Relaxed structures: AlGaSb2

In AlGaSb2, every Al atom was replaced by Sc or In. Each began in the structure of AlGaSb2, and the atoms and the lattice relaxed within its symmetry.

ScGaSb2 (P3m1), held on the lattice of AlGaSb2, relaxed in PBEsol (VASP):
{"group": "P3m1", "cell": {"a": 4.329, "c": 7.132}, "sites": [["Ga", "1c", "2/3", "1/3", 0.9991], ["Sb", "1b", "1/3", "2/3", 0.8901], ["Sb", "1c", "2/3", "1/3", 0.3592], ["Sc", "1b", "1/3", "2/3", 0.5017]]}
